Relaxed structures: CoCuAl2

Hydrostatic pressure was applied to CoCuAl2. The atoms and the lattice relaxed at each pressure.

CoCuAl2 (P4/mmm), at 2.5 GPa, spin-polarized, relaxed in PBE (VASP):
{"group": "P4/mmm", "cell": {"a": 2.872, "c": 5.96}, "sites": [["Al", "2g", 0, 0, 0.2662], ["Co", "1d", 0.5, 0.5, 0.5], ["Cu", "1c", 0.5, 0.5, 0]]}

CoCuAl2 (P4/mmm), at 5 GPa, spin-polarized, relaxed in PBE (VASP):
{"group": "P4/mmm", "cell": {"a": 2.858, "c": 5.921}, "sites": [["Al", "2g", 0, 0, 0.2655], ["Co", "1d", 0.5, 0.5, 0.5], ["Cu", "1c", 0.5, 0.5, 0]]}
